CaSrZn2Sn2 (P-3m1)

This crystal was modelled from BaSrZn2Sn2 (P-3m1) by replacing Ba by Ca.

VASP relaxed the cell in r2SCAN, with PBE PAW potentials (Ca_sv, Zn, Sr_sv, Sn_d), a 520 eV cutoff, Gaussian smearing of 0.1 eV. A copy was also relaxed with PBEsol (VASP) and the machine-learned potential PET-OMat-S.

Computing times, on virtual CPUs of a shared Intel Xeon server
Method | k-points | One run
r2SCAN (VASP) | 9×9×4 | not given
r2SCAN (GPAW) | 9×9×4 | 2.2 min on 6 CPUs
PBEsol (VASP) | 9×9×4 | not given
LAK (VASP) | 9×9×4 | not given
PET-OMat-S | n/a | under 1 s on 1 CPU
One run is the wall time to compute the 6-atom cell from scratch, at fixed geometry with those k-points, plus any analysis of its bands, orbitals and charges, which differs between methods.

A machine-learned potential finds that this structure, once disturbed, distorts and gains at least 8 meV per atom. The density of states is a broadened average over interpolated bands, and can be 20% or more from the value at the Fermi level itself.

Method | Formation energy (eV/atom) | Volume per atom (Å³) | Bulk modulus (GPa) | Density of states at E_F (states/eV per atom)
r2SCAN | −0.596 | 26.60 | n/a | 0.16
PBEsol | −0.535 | 25.10 | n/a | 0.20
PET-OMat-S | −0.509 | 26.69 | 39 | n/a

It has no band gap in r2SCAN.

At 0 K, PET-OMat-S finds it unstable, with imaginary vibration at the zone centre (down to 40i cm⁻¹).

data_CaSrZn2Sn2
_symmetry_space_group_name_H-M 'P-3m1'
_symmetry_Int_Tables_number 164
_cell_length_a 4.581
_cell_length_b 4.581
_cell_length_c 8.782
_cell_angle_alpha 90
_cell_angle_beta 90
_cell_angle_gamma 120
loop_
_atom_site_label
_atom_site_fract_x
_atom_site_fract_y
_atom_site_fract_z
Zn1 0.3333 0.6667 0.2256
Sr1 0 0 0.5
Sn1 0.6667 0.3333 0.2398
Ca1 0 0 0